Relaxed structures from a DFT study of interstitial Ar in Ga2O3 (C2/m)

They can include metastable forms and reference structures, such as a clean host or a free molecule. Learned potentials proposed many of the starting structures, and made any amorphous part.

A periodic cell (ArGa32O48), relaxed in r2SCAN:
81
Lattice="7.5168 1.5199 -5.6385 -6.1282 7.5993 -0.0024 4.7396 7.5993 5.6432" pbc="T T T"
O 3.433 6.088 -5.291
Ga 5.263 3.004 -4.629
Ga 5.271 6.089 -4.615
O 7.162 2.932 -4.398
O 1.092 7.569 -4.264
Ga 7.965 4.536 -4.124
Ga 2.11 6.067 -3.976
Ga 2.088 9.08 -3.994
O 4.908 1.471 -3.497
O 4.981 4.544 -3.473
O 4.933 7.614 -3.462
Ar 3.795 12.122 -2.466
O 2.598 3.039 -2.189
O 7.626 4.542 -2.233
O 2.594 6.1 -2.212
O 8.667 7.501 -2.227
O 2.527 9.165 -2.211
Ga 5.618 4.532 -1.732
Ga -0.694 6.027 -1.705
Ga 5.33 7.653 -1.69
Ga -0.829 9.01 -1.721
Ga 5.582 10.617 -1.609
O 0.338 4.54 -1.416
O 0.279 7.558 -1.442
O 6.471 9.062 -1.346
O 6.479 12.199 -1.32
O 6.234 6.198 -1.157
O 0.111 10.455 -1.206
Ga 8.365 9.078 -1.078
Ga 2.191 1.548 -0.997
Ga 2.272 4.565 -1.048
Ga 8.128 6.116 -1.001
Ga 2.169 7.596 -1.044
Ga 1.992 10.566 -0.991
O 4.155 4.544 -0.398
O -2.022 6.091 -0.381
O 4.044 7.655 -0.357
O 10.214 9.092 -0.41
O 4.129 10.605 -0.363
O 4.125 13.705 -0.385
O -2.072 9.103 -0.345
O 2.092 6.048 0.33
O 8.179 7.599 0.342
O 8.16 10.636 0.343
O 2.049 12.162 0.29
O 2.008 3.04 0.417
O -4.069 7.619 0.384
O 2.019 9.107 0.353
Ga 4.036 6.117 0.97
Ga -2.136 7.582 1.016
Ga 3.926 9.14 1.026
Ga -2.046 10.672 0.966
Ga 3.959 12.153 0.977
Ga 3.94 15.155 0.995
O -0.345 4.621 1.245
O -0.21 7.542 1.286
O 5.845 9.146 1.387
O -0.181 10.69 1.404
O 5.847 12.155 1.388
O 5.92 6.145 1.455
Ga 0.763 6.042 1.619
Ga 6.887 7.667 1.693
Ga 0.675 9.1 1.663
Ga 6.854 10.649 1.687
Ga 0.772 12.216 1.689
O 3.849 4.662 2.158
O 3.576 7.614 2.178
O -2.156 9.063 2.176
O 3.528 10.659 2.169
O 3.538 13.641 2.168
O 1.162 9.093 3.431
O 1.224 12.188 3.459
O 1.241 15.256 3.46
Ga 4.051 7.636 3.942
Ga 4.038 10.653 3.924
Ga -1.964 12.246 3.988
O 5.049 9.149 4.228
O -1.029 13.769 4.32
Ga 0.855 10.643 4.577
Ga 0.866 13.724 4.594
O 2.719 10.63 5.254

A periodic cell (ArGa32O48, charge +2), relaxed in r2SCAN:
81
Lattice="7.5168 1.5199 -5.6385 -6.1282 7.5993 -0.0024 4.7396 7.5993 5.6432" pbc="T T T"
O 3.4 6.109 -5.311
Ga 5.282 3.025 -4.644
Ga 5.23 6.088 -4.593
O 7.174 3.006 -4.308
O 1.058 7.578 -4.286
Ga 2.06 6.058 -4.011
Ga 2.041 9.088 -3.957
O 4.859 1.519 -3.492
O 4.871 4.537 -3.478
O 4.92 7.625 -3.45
Ar 4.077 11.212 -2.748
O 2.522 6.076 -2.231
O 8.74 7.547 -2.238
O 2.472 9.143 -2.17
O 2.324 12.126 -2.23
O 2.657 3.062 -2.048
Ga 5.404 4.599 -1.728
Ga -0.7 6.068 -1.689
Ga 5.395 7.655 -1.673
Ga -0.758 9.096 -1.735
O 0.299 4.554 -1.387
O 6.403 6.111 -1.434
O 0.265 7.601 -1.415
O 6.488 9.104 -1.38
O 0.19 10.636 -1.422
O 6.466 12.142 -1.372
Ga 2.177 7.595 -1.051
Ga 8.393 9.073 -1.121
Ga 2.183 1.525 -0.958
Ga 2.187 4.614 -0.995
Ga 8.29 6.107 -1.013
Ga 2.015 10.574 -0.911
Ga 5.915 10.606 -0.505
O 4.106 4.638 -0.385
O -2.064 6.076 -0.402
O -2.031 9.119 -0.371
O 10.21 9.125 -0.371
O 4.084 13.62 -0.397
O 4.071 7.645 -0.35
O 4.073 10.62 -0.208
O 8.173 7.589 0.335
O 8.046 10.643 0.324
O 2.009 12.169 0.315
O 2.045 3.06 0.419
O 2.045 6.085 0.354
O -4.086 7.651 0.415
O 1.981 9.102 0.381
Ga -2.032 10.743 0.848
Ga -2.154 7.507 0.938
Ga 3.952 6.126 1.046
Ga 3.911 15.181 1.016
Ga 3.835 9.139 1.115
Ga 3.862 12.14 1.081
O -0.373 4.602 1.325
O 5.857 6.166 1.347
O -0.267 7.577 1.309
O 5.877 9.27 1.297
O -0.192 10.706 1.28
O 5.865 12.06 1.31
Ga 0.541 3.061 1.529
Ga 0.707 6.064 1.649
Ga 6.838 7.69 1.646
Ga 0.64 9.128 1.703
Ga 0.71 12.25 1.658
Ga 7.001 10.673 1.882
O -1.992 9.071 2.126
O 3.68 4.553 2.161
O 3.589 7.618 2.222
O 3.557 13.666 2.182
O 3.474 10.655 2.263
O 1.207 9.119 3.435
O 1.186 12.205 3.415
O 1.133 15.259 3.438
Ga 4.064 7.614 3.993
Ga 4.016 10.647 3.997
Ga -2.058 12.142 3.964
O 5.045 9.148 4.263
O -1.096 13.684 4.276
Ga 0.852 10.684 4.533
Ga 0.796 13.708 4.565
O 2.676 10.631 5.294

A periodic cell (ArGa32O48, charge +1, atomic moments summing to 0.9 μB), relaxed in r2SCAN:
81
Lattice="7.5168 1.5199 -5.6385 -6.1282 7.5993 -0.0024 4.7396 7.5993 5.6432" pbc="T T T"
O 3.413 6.108 -5.29
Ga 5.305 3.033 -4.641
Ga 5.256 6.085 -4.582
O 7.198 2.997 -4.326
O 1.062 7.583 -4.305
Ga 8.115 4.554 -4.005
Ga 2.066 6.069 -3.997
Ga 2.059 9.085 -3.948
O 4.846 1.519 -3.527
O 4.899 4.543 -3.467
O 4.959 7.649 -3.462
Ar 4.154 11.005 -2.645
O 8.243 4.592 -2.165
O 2.535 6.089 -2.222
O 8.714 7.562 -2.23
O 2.439 9.126 -2.156
O 2.643 3.061 -2.051
Ga -0.775 9.085 -1.774
Ga 5.45 4.609 -1.711
Ga -0.698 6.058 -1.69
Ga 5.345 7.696 -1.664
O 0.264 7.594 -1.501
O 0.322 4.557 -1.394
O 6.329 6.177 -1.356
O 6.457 9.139 -1.389
O 0.164 10.607 -1.44
O 6.465 12.146 -1.36
Ga 8.371 9.093 -1.125
Ga 2.217 4.61 -0.993
Ga 8.247 6.107 -1.023
Ga 2.138 7.61 -1.015
Ga 2.184 1.518 -0.948
Ga 1.998 10.619 -0.933
Ga 5.876 10.625 -0.487
O 4.115 4.624 -0.382
O -2.062 6.049 -0.415
O -2.049 9.094 -0.437
O 10.201 9.136 -0.387
O 4.075 13.636 -0.391
O 4.04 7.674 -0.33
O 4.053 10.625 -0.137
O 2.075 6.061 0.349
O 8.158 7.606 0.327
O 8.05 10.654 0.324
O 2.062 3.033 0.444
O -4.068 7.631 0.419
O 1.932 9.132 0.389
O 2.02 12.209 0.35
Ga -2.094 7.5 0.901
Ga -2.036 10.724 0.881
Ga 3.961 6.12 1.038
Ga 3.906 15.177 0.991
O -0.163 7.475 1.117
Ga 3.762 9.152 1.142
Ga 3.844 12.147 1.106
O -0.156 10.796 1.194
O -0.345 4.561 1.297
O 5.869 9.285 1.306
O 5.861 12.074 1.32
O 5.846 6.188 1.384
Ga 0.744 6.006 1.648
Ga 6.831 7.711 1.647
Ga 0.498 9.129 1.694
Ga 0.728 12.288 1.678
O -1.608 9.043 1.925
Ga 7.001 10.68 1.878
O 3.658 4.55 2.167
O 3.577 7.612 2.227
O 3.548 13.678 2.185
O 3.471 10.667 2.309
O 1.17 9.121 3.407
O 1.18 12.209 3.437
O 1.122 15.251 3.437
Ga 4.064 7.604 3.992
Ga 4.04 10.647 4.031
Ga -2.086 12.126 3.963
O 5.051 9.135 4.261
O -1.106 13.669 4.274
Ga 0.852 10.676 4.532
Ga 0.785 13.708 4.587
O 2.673 10.621 5.293

A periodic cell (ArGa32O48, charge +2), relaxed in r2SCAN:
81
Lattice="7.5168 1.5199 -5.6385 -6.1282 7.5993 -0.0024 4.7396 7.5993 5.6432" pbc="T T T"
O 3.442 6.082 -5.291
Ga 5.25 6.034 -4.599
Ga 5.256 3.033 -4.532
O 7.298 2.925 -4.303
O 1.194 7.765 -4.308
Ga 2.125 6.163 -3.96
Ga 2.343 9.165 -3.746
O 4.922 1.538 -3.357
O 4.844 4.528 -3.425
O 4.944 7.617 -3.428
O 2.63 3.019 -2.256
O 8.661 7.613 -2.152
O 2.577 12.203 -2.223
O 2.538 6.137 -2.141
O 2.763 9.19 -2.04
Ga 5.47 4.566 -1.716
Ga 5.464 7.644 -1.663
Ga 5.488 10.707 -1.725
Ga -0.601 6.065 -1.607
Ga -0.657 9.126 -1.624
O 0.266 4.458 -1.47
O 6.435 9.17 -1.38
O 0.35 10.659 -1.416
O 6.45 12.233 -1.436
O 6.409 6.095 -1.319
O 0.372 7.627 -1.346
Ga 2.166 4.473 -1.158
Ga 2.289 1.534 -1.092
Ga 8.349 6.105 -1.001
Ga 2.257 7.69 -0.996
Ga 8.341 9.142 -1.007
Ga 2.223 10.761 -0.996
O 4.075 4.548 -0.435
O 4.168 10.804 -0.395
O -1.981 6.076 -0.331
O -2 9.107 -0.339
O 4.127 13.762 -0.332
O 4.241 7.694 -0.249
O 10.241 9.123 -0.198
O 2.074 2.975 0.329
O -4.137 7.586 0.34
O 8.146 10.635 0.334
O 1.467 5.515 0.375
O 8.157 7.626 0.385
O 2.112 9.232 0.388
O 2.079 12.22 0.375
O 2.348 6.635 0.63
Ga 4.153 5.925 0.841
Ga 4.061 9.358 0.817
Ga -2.179 7.599 1.009
Ga -2.211 10.616 1.055
Ga 3.987 12.255 1.084
Ga 3.875 15.238 1.132
O -0.281 10.64 1.328
O -0.297 7.614 1.378
O 5.837 9.146 1.43
O 5.889 12.235 1.382
O -0.455 4.41 1.526
O 5.888 6.091 1.454
Ga 0.737 3.008 1.622
Ga 6.835 10.685 1.64
Ga 6.857 7.639 1.71
Ga 0.729 9.125 1.655
Ga 0.744 12.133 1.679
Ga 0.386 5.997 1.846
O 3.635 4.601 2.154
O -2.615 9.098 2.183
O 3.625 10.653 2.156
O 3.648 13.734 2.256
Ar 3.424 7.676 2.719
O 1.165 9.115 3.435
O 1.281 12.12 3.425
O 1.272 15.189 3.45
Ga 4.009 10.533 3.957
Ga -2.079 12.248 3.96
O 5.123 9.097 4.31
O -0.986 13.696 4.282
Ga 0.922 13.629 4.539
Ga 0.818 10.626 4.59
Ga 4.569 7.583 5.21
O 2.707 10.572 5.303

A periodic cell (ArGa32O48, charge +1, atomic moments summing to 0.9 μB), relaxed in r2SCAN:
81
Lattice="7.5168 1.5199 -5.6385 -6.1282 7.5993 -0.0024 4.7396 7.5993 5.6432" pbc="T T T"
O 3.388 6.128 -5.318
Ga 1.538 9.167 -5.267
Ga 5.31 6.071 -4.612
Ga 5.176 3.085 -4.531
O 1.009 7.638 -4.356
O 7.1 3.041 -4.302
Ga 8.217 4.469 -3.979
Ga 2.17 6.262 -3.91
O 4.879 1.521 -3.439
O 4.854 4.597 -3.414
O 4.952 7.579 -3.45
Ar 2.657 9.004 -2.783
O 2.447 2.968 -2.288
O 8.766 7.619 -2.184
O 2.55 12.129 -2.184
O 2.595 6.114 -2.117
Ga 5.425 4.559 -1.674
Ga 5.415 7.568 -1.671
Ga -0.688 9.081 -1.696
Ga 5.448 10.66 -1.669
O 6.53 12.225 -1.663
Ga -0.694 6.022 -1.639
O 0.317 10.617 -1.473
O 0.322 7.556 -1.446
O 6.418 9.088 -1.408
O 0.222 4.467 -1.283
O 6.441 6.061 -1.336
Ga 2.273 1.477 -1.151
Ga 2.161 4.463 -1.127
Ga 8.369 6.089 -1.063
Ga 8.271 9.119 -1.01
Ga 2.089 10.767 -0.872
Ga 2.099 7.378 -0.784
O 3.827 10.022 -0.809
O 4.07 4.471 -0.39
O 4.059 7.457 -0.384
O -2.009 9.081 -0.392
O -2.023 6.067 -0.339
O 10.253 9.122 -0.341
O 4.085 13.685 -0.338
O -4.116 7.59 0.188
O 5.197 11.207 0.158
O 2.017 2.943 0.324
O 8.147 7.595 0.335
O 1.912 9.033 0.269
O 8.075 10.645 0.343
O 1.974 5.898 0.39
O 2.096 12.151 0.425
Ga 3.917 9.081 0.912
Ga 3.929 5.959 0.978
Ga -2.21 7.576 1.021
Ga -2.209 10.598 1.028
Ga 3.85 15.176 1.09
Ga 3.99 12.236 1.196
O -0.258 10.605 1.266
O 5.808 6.019 1.4
O -0.29 7.525 1.35
O 5.755 9.015 1.426
O -0.326 4.481 1.465
Ga 6.805 7.553 1.63
Ga 6.598 10.685 1.551
Ga 0.664 5.996 1.719
Ga 0.657 9.06 1.683
Ga 0.689 12.115 1.695
O 5.86 12.391 1.856
O 3.379 7.545 1.991
O 3.55 4.526 2.202
O -2.513 9.091 2.166
O 3.574 10.569 2.178
O 3.463 13.706 2.266
O 1.231 9.074 3.43
O 1.244 12.16 3.43
O 1.229 15.157 3.362
Ga 3.73 7.55 3.709
Ga 3.991 10.54 3.985
Ga -2.091 12.17 3.991
O 4.914 8.925 4.317
O -1.185 13.799 4.268
Ga 0.866 13.675 4.528
Ga 0.808 10.639 4.58
O 2.646 10.629 5.293

A periodic cell (ArGa64O96), relaxed in r2SCAN:
161
Lattice="0 -12.1589 0 10.8679 0 5.6456 -2.7772 -6.0795 11.2817" pbc="T T T"
O -0.285 -4.549 1.396
O -0.286 -1.528 1.392
Ga 0.44 -9.119 1.553
Ga 0.713 -12.176 1.666
Ga 0.714 -6.063 1.662
Ga 0.723 -3.038 1.669
O 3.926 -10.719 2.185
O 3.867 -7.511 2.184
O 3.57 -4.547 2.207
O 3.569 -1.522 2.205
Ar 2.392 -9.144 3.218
O 0.117 -9.114 3.443
O 1.185 -3.038 3.444
O 1.137 -12.099 3.454
O 1.13 -6.137 3.452
Ga 4.177 -10.696 4.041
Ga 4.152 -7.53 4.03
Ga 4.037 -4.532 3.978
Ga 4.03 -1.537 3.975
O 5.09 -12.236 4.319
O 5.076 -9.106 4.319
O 5.087 -6.003 4.309
O 5.047 -3.032 4.268
Ga 0.801 -13.679 4.602
Ga 6.986 -12.188 4.593
Ga 6.974 -9.114 4.591
Ga 6.983 -6.046 4.597
Ga 0.805 -4.559 4.596
Ga 6.957 -3.037 4.604
Ga 0.594 -10.697 4.675
Ga 0.598 -7.544 4.672
O 2.69 -13.673 5.273
O 8.833 -12.172 5.284
O 2.733 -10.674 5.3
O 8.835 -9.118 5.287
O 2.716 -7.564 5.288
O 8.837 -6.053 5.285
O 2.69 -4.56 5.271
O 8.858 -3.036 5.298
O 0.628 -12.169 6.022
O 6.771 -10.644 5.998
O 0.635 -9.118 5.981
O 6.774 -7.587 6.001
O 0.629 -6.063 6.02
O 6.787 -4.539 5.998
O 0.636 -3.035 5.996
O 6.789 -1.54 5.998
Ga 2.541 -12.144 6.678
Ga 8.612 -10.662 6.693
Ga 2.557 -9.119 6.657
Ga 8.612 -7.574 6.697
Ga 2.539 -6.09 6.674
Ga 8.676 -4.542 6.683
Ga 2.531 -3.035 6.673
Ga 8.675 -1.537 6.685
O 10.516 -10.727 6.927
O 10.517 -7.511 6.919
O -1.691 -13.684 7.019
O 4.449 -12.16 7.028
O 4.455 -9.115 7.033
O 4.447 -6.071 7.019
O -1.695 -4.546 7.034
O 4.44 -3.036 7.006
O -1.672 -10.628 7.116
O -1.675 -7.595 7.127
Ga -0.686 -15.193 7.325
Ga 5.452 -13.68 7.304
Ga -0.705 -12.169 7.344
Ga 5.446 -10.641 7.319
Ga 5.444 -7.588 7.318
Ga -0.698 -6.056 7.345
Ga 5.45 -4.551 7.304
Ga -0.669 -9.112 7.355
O 2.167 -13.672 7.825
O 8.26 -12.191 7.834
O 2.167 -10.624 7.841
O 8.337 -9.118 7.849
O 2.165 -7.611 7.835
O 8.267 -6.047 7.838
O 2.163 -4.559 7.821
O 8.3 -3.041 7.852
O -0.219 -15.193 9.106
O 5.92 -13.678 9.08
O -0.2 -12.166 9.107
O 5.936 -10.651 9.083
O -0.17 -9.114 9.113
O 5.937 -7.581 9.082
O -0.196 -6.06 9.11
O 5.92 -4.556 9.078
Ga 2.652 -13.679 9.591
Ga 8.662 -12.245 9.613
Ga 2.672 -10.623 9.606
Ga 8.953 -9.12 9.598
Ga 2.668 -7.612 9.602
Ga 8.663 -5.996 9.617
Ga 2.646 -4.556 9.587
Ga 8.77 -3.043 9.626
O 3.648 -15.199 9.873
O 9.77 -13.692 9.895
O 3.643 -12.158 9.887
O 3.683 -9.115 9.901
O 3.643 -6.076 9.87
O 9.77 -4.55 9.91
O 9.583 -10.791 10.131
O 9.58 -7.45 10.145
Ga 5.552 -15.196 10.243
Ga 5.622 -9.117 10.234
Ga -0.574 -16.705 10.279
Ga -0.57 -13.68 10.274
Ga 5.536 -12.16 10.254
Ga -0.558 -10.639 10.253
Ga -0.556 -7.588 10.252
Ga 5.533 -6.071 10.252
O 1.329 -16.698 10.914
O 7.442 -15.198 10.935
O 1.328 -13.694 10.913
O 1.34 -10.633 10.928
O 7.502 -9.122 10.922
O 1.338 -7.602 10.925
O 7.392 -12.201 10.959
O 7.391 -6.03 10.963
O 5.381 -13.682 11.633
O 5.417 -10.62 11.629
O -0.721 -9.115 11.646
O 5.421 -7.615 11.624
O 5.374 -4.548 11.633
O -0.773 -15.201 11.723
O -0.709 -12.166 11.664
O -0.705 -6.061 11.671
Ga 1.273 -15.191 12.285
Ga 7.26 -13.672 12.337
Ga 1.223 -12.115 12.303
Ga 7.312 -10.618 12.302
Ga 1.17 -9.114 12.334
Ga 7.311 -7.604 12.305
Ga 1.227 -6.115 12.301
Ga 7.254 -4.554 12.34
O 3.146 -15.184 12.617
O 3.131 -12.11 12.621
O 3.14 -6.135 12.594
O 3.073 -9.116 12.668
Ga 4.049 -16.74 12.946
Ga 4.118 -7.63 12.949
Ga 4.077 -13.648 12.957
Ga 4.109 -10.607 12.951
O 6.889 -15.191 13.491
O 6.922 -12.14 13.492
O 6.925 -9.111 13.489
O 6.916 -6.085 13.496
O 4.509 -16.731 14.724
O 4.536 -13.658 14.732
O 4.571 -10.613 14.723
O 4.575 -7.619 14.721
Ga 7.388 -15.192 15.252
Ga 7.402 -12.145 15.263
Ga 7.406 -9.111 15.258
Ga 7.401 -6.077 15.265
O 8.393 -16.708 15.544
O 8.394 -13.677 15.54
O 8.401 -10.63 15.583
O 8.402 -7.591 15.585

A periodic cell (ArGa64O96, charge +2), relaxed in r2SCAN:
161
Lattice="0 -12.1589 0 10.8679 0 5.6456 -2.7772 -6.0795 11.2817" pbc="T T T"
O -0.33 -10.671 1.397
O -0.314 -4.546 1.373
O -0.309 -1.55 1.375
Ga 0.73 -3.046 1.636
Ga 0.677 -12.183 1.665
Ga 0.685 -9.163 1.658
Ga 0.353 -6.169 1.841
O 3.624 -7.531 2.128
O 3.546 -10.62 2.231
O 3.621 -1.527 2.162
Ar 3.401 -4.473 2.683
O 1.187 -12.171 3.432
O 1.196 -9.108 3.427
O 1.141 -3.055 3.432
O 1.133 -6.075 3.472
Ga 4.027 -7.527 3.931
Ga 4.053 -10.631 3.991
Ga 4.046 -1.565 3.962
O 5.006 -9.075 4.239
O 5.019 -12.178 4.255
O 5.112 -6.063 4.265
O 5.111 -3.038 4.308
Ga 7.024 -6.114 4.55
Ga 0.811 -13.683 4.586
Ga 6.924 -12.151 4.619
Ga 0.828 -10.64 4.573
Ga 6.899 -9.134 4.616
Ga 0.809 -7.609 4.616
Ga 0.766 -4.548 4.618
Ga 7.012 -2.988 4.565
Ga 4.54 -4.567 5.163
O 2.711 -13.715 5.279
O 8.808 -12.167 5.319
O 2.709 -10.633 5.286
O 8.771 -9.151 5.323
O 2.715 -7.549 5.271
O 8.839 -6.07 5.314
O 8.833 -3.055 5.304
O 2.703 -4.553 5.413
O 0.659 -12.159 5.999
O 6.734 -10.655 5.995
O 0.665 -9.102 5.988
O 6.746 -7.594 5.995
O 0.614 -6.063 6.011
O 6.681 -4.561 5.992
O 0.619 -3.046 5.988
O 6.777 -1.518 6.002
Ga 2.555 -9.106 6.648
Ga 2.544 -12.15 6.654
Ga 8.63 -10.657 6.715
Ga 8.548 -7.659 6.732
Ga 2.453 -6.043 6.736
Ga 8.66 -4.55 6.673
Ga 2.464 -3.043 6.735
Ga 8.646 -1.516 6.718
O 4.49 -5.938 6.946
O -1.673 -13.652 7.043
O 4.436 -12.174 7.029
O -1.667 -10.631 7.045
O 4.445 -9.095 7.016
O -1.691 -7.603 7.034
O -1.721 -4.556 7.004
O 4.487 -3.145 6.97
O 10.388 -7.745 7.136
Ga -0.728 -15.203 7.278
Ga 5.436 -13.7 7.293
Ga -0.659 -12.143 7.325
Ga 5.426 -10.634 7.312
Ga -0.673 -9.106 7.287
Ga 5.41 -7.554 7.297
Ga -0.73 -6.066 7.307
Ga 5.618 -4.54 7.544
O 2.177 -13.669 7.827
O 2.191 -10.624 7.837
O 2.216 -7.582 7.819
O 8.23 -3.059 7.847
O 8.277 -12.172 7.878
O 8.174 -9.173 7.892
O 8.283 -6.064 7.854
O 2.123 -4.543 7.914
O -0.218 -15.248 9.042
O 5.877 -13.692 9.078
O -0.238 -12.153 9.137
O 5.87 -10.636 9.087
O -0.165 -9.065 9.063
O 5.895 -7.544 9.07
O -0.237 -6.056 9.07
O 6.047 -4.543 9.247
Ga 2.685 -13.682 9.574
Ga 8.788 -12.158 9.642
Ga 2.749 -10.596 9.577
Ga 8.779 -9.126 9.625
Ga 2.719 -7.543 9.568
Ga 8.744 -3.037 9.621
Ga 8.726 -6.083 9.652
Ga 2.633 -4.535 9.669
O 3.672 -15.193 9.89
O 9.769 -13.689 9.907
O 9.788 -10.635 9.922
O 3.683 -9.06 9.919
O 9.759 -7.592 9.918
O 3.692 -6.024 9.867
O 9.738 -4.563 9.896
O 3.634 -12.16 9.954
Ga -0.658 -13.779 10.134
Ga -0.621 -16.731 10.244
Ga 5.569 -12.155 10.243
Ga -0.533 -10.545 10.173
Ga 5.59 -9.1 10.231
Ga -0.607 -7.545 10.214
Ga 5.563 -15.159 10.327
Ga 5.557 -6.086 10.329
O 1.281 -13.708 10.831
O 1.355 -7.471 10.835
O 7.446 -12.15 10.942
O 7.447 -9.115 10.94
O 1.299 -16.701 10.954
O 7.452 -15.161 10.971
O 1.477 -10.526 10.965
O 7.438 -6.097 10.983
O -0.764 -15.273 11.624
O 5.394 -10.628 11.635
O -0.667 -9.026 11.63
O 5.384 -7.598 11.648
O -0.752 -6.083 11.644
O 5.39 -13.653 11.651
O -1.286 -12.715 11.69
O 5.37 -4.548 11.678
O -0.406 -11.588 11.836
Ga 1.377 -12.292 12.077
Ga 1.289 -8.897 12.074
Ga 1.112 -15.214 12.34
Ga 7.286 -10.642 12.334
Ga 1.131 -6.019 12.344
Ga 7.289 -13.667 12.368
Ga 7.276 -7.608 12.361
Ga 7.247 -4.561 12.362
O 3.041 -15.176 12.633
O 3.05 -6.061 12.639
O 3.106 -12.132 12.719
O 3.066 -9.098 12.718
Ga 4.028 -16.698 12.969
Ga 4.085 -13.696 12.97
Ga 4.114 -10.601 12.972
Ga 4.069 -7.558 12.963
O 6.855 -15.203 13.484
O 6.916 -12.142 13.51
O 6.902 -9.131 13.5
O 6.889 -6.091 13.507
O 4.5 -16.715 14.735
O 4.572 -13.716 14.726
O 4.59 -10.627 14.739
O 4.568 -7.56 14.719
Ga 7.282 -15.251 15.263
Ga 7.415 -12.168 15.286
Ga 7.393 -9.14 15.267
Ga 7.347 -6.098 15.281
O 8.311 -13.757 15.467
O 8.34 -16.735 15.552
O 8.417 -10.639 15.585
O 8.367 -7.609 15.556

A periodic cell (ArGa64O96, charge +1, atomic moments summing to 0.9 μB), relaxed in r2SCAN:
161
Lattice="0 -12.1589 0 10.8679 0 5.6456 -2.7772 -6.0795 11.2817" pbc="T T T"
O -0.296 -10.641 1.36
O -0.334 -7.562 1.353
O -0.308 -4.542 1.398
O -0.316 -1.51 1.38
Ga 0.636 -9.08 1.637
Ga 0.687 -12.165 1.676
Ga 0.683 -6.059 1.678
Ga 0.686 -3.025 1.681
O 3.632 -7.663 2.185
O 3.546 -4.57 2.238
O 3.609 -1.486 2.192
Ar 2.749 -10.375 2.986
O 1.161 -6.082 3.449
O 1.176 -3.016 3.45
O 0.99 -12.155 3.502
O 0.79 -9.074 3.49
Ga 4.034 -7.641 3.981
Ga 4.048 -4.563 3.999
Ga 4.015 -1.481 3.981
O 5.081 -12.16 4.267
O 5.087 -9.129 4.289
O 5.022 -6.103 4.261
O 5.015 -3.016 4.26
Ga 6.999 -12.188 4.546
Ga 7 -9.09 4.548
Ga 0.765 -13.681 4.628
Ga 0.743 -7.567 4.636
Ga 6.927 -6.068 4.627
Ga 0.808 -4.548 4.586
Ga 6.919 -3.043 4.628
Ga 0.63 -10.637 4.7
Ga 4.493 -10.654 5.111
O 2.684 -13.633 5.297
O 8.827 -12.135 5.29
O 8.827 -9.141 5.291
O 2.675 -7.656 5.275
O 8.816 -6.067 5.313
O 2.691 -4.559 5.273
O 8.821 -3.035 5.315
O 2.687 -10.647 5.514
O 6.676 -10.636 5.978
O 6.771 -7.596 6.001
O 0.639 -6.087 6.008
O 6.751 -4.554 6.004
O 0.638 -3.023 6.001
O 6.772 -1.514 5.997
O 0.594 -12.143 6.055
O 0.596 -9.135 6.055
Ga 8.681 -10.635 6.669
Ga 8.628 -7.577 6.707
Ga 2.535 -6.085 6.652
Ga 8.65 -4.55 6.701
Ga 2.537 -3.022 6.654
Ga 8.643 -1.523 6.704
Ga 2.448 -12.134 6.792
Ga 2.451 -9.14 6.784
O 4.486 -12.048 6.969
O 4.481 -9.215 6.982
O 4.439 -6.092 6.989
O -1.697 -4.558 7.029
O 4.441 -3.017 6.998
O -1.689 -13.688 7.05
O -1.711 -10.639 7.083
O -1.688 -7.589 7.072
Ga -0.693 -15.205 7.318
Ga 5.433 -13.652 7.299
Ga 5.426 -7.617 7.301
Ga -0.693 -6.068 7.324
Ga 5.419 -4.556 7.313
Ga -0.733 -12.159 7.366
Ga -0.731 -9.121 7.367
Ga 5.602 -10.63 7.519
O 8.255 -12.135 7.835
O 8.274 -9.128 7.838
O 2.189 -7.596 7.848
O 2.163 -4.553 7.783
O 2.186 -13.675 7.856
O 8.276 -6.062 7.86
O 8.281 -3.033 7.861
O 2.108 -10.634 7.976
O -0.238 -15.184 9.092
O 5.907 -13.648 9.073
O -0.221 -12.16 9.12
O -0.218 -9.126 9.122
O 5.909 -7.617 9.073
O -0.231 -6.088 9.102
O 5.928 -4.554 9.071
O 6.036 -10.633 9.228
Ga 2.691 -4.55 9.526
Ga 2.694 -13.662 9.618
Ga 8.722 -12.175 9.619
Ga 8.739 -9.088 9.625
Ga 2.693 -7.601 9.613
Ga 8.738 -6.042 9.634
Ga 8.752 -3.044 9.634
Ga 2.652 -10.629 9.717
O 3.679 -15.19 9.823
O 3.68 -6.073 9.805
O 9.727 -13.682 9.93
O 3.687 -12.14 9.9
O 3.687 -9.121 9.907
O 9.771 -4.547 9.919
O 9.646 -10.643 9.976
O 9.696 -7.557 9.973
Ga -0.554 -16.711 10.244
Ga 5.561 -15.203 10.246
Ga 5.559 -6.066 10.246
Ga -0.579 -13.68 10.258
Ga 5.577 -12.176 10.321
Ga -0.575 -10.644 10.276
Ga 5.579 -9.089 10.321
Ga -0.578 -7.606 10.251
O 1.344 -16.699 10.789
O 7.432 -15.202 10.945
O 1.336 -13.65 10.894
O 1.333 -7.63 10.891
O 7.425 -6.062 10.95
O 7.451 -12.172 10.983
O 1.307 -10.642 10.989
O 7.458 -9.102 10.985
O 5.428 -13.654 11.637
O 5.429 -7.619 11.639
O 5.38 -4.555 11.633
O -0.698 -15.213 11.696
O -0.736 -12.177 11.676
O 5.387 -10.634 11.693
O -0.737 -9.103 11.672
O -0.678 -6.039 11.71
Ga 1.326 -15.143 12.165
Ga 1.285 -6.176 12.189
Ga 7.293 -13.68 12.349
Ga 7.246 -4.56 12.345
Ga 1.142 -12.163 12.375
Ga 7.267 -10.637 12.374
Ga 1.139 -9.138 12.372
Ga 7.296 -7.595 12.351
O 3.224 -6.183 12.442
O 3.225 -15.095 12.482
O 3.059 -12.148 12.659
O 3.053 -9.131 12.662
Ga 3.993 -16.722 12.936
Ga 4.133 -13.612 12.961
Ga 4.044 -10.638 12.986
Ga 4.126 -7.665 12.957
O 1.716 -16.772 13.192
O 6.907 -15.195 13.506
O 6.907 -12.166 13.524
O 6.911 -9.109 13.526
O 6.908 -6.08 13.511
O 4.531 -16.72 14.7
O 4.561 -13.642 14.733
O 4.559 -7.632 14.727
O 4.511 -10.635 14.752
Ga 7.405 -15.203 15.267
Ga 7.381 -12.157 15.296
Ga 7.385 -9.119 15.297
Ga 7.409 -6.075 15.271
O 8.401 -16.717 15.58
O 8.381 -13.681 15.589
O 8.384 -10.64 15.596
O 8.386 -7.597 15.601
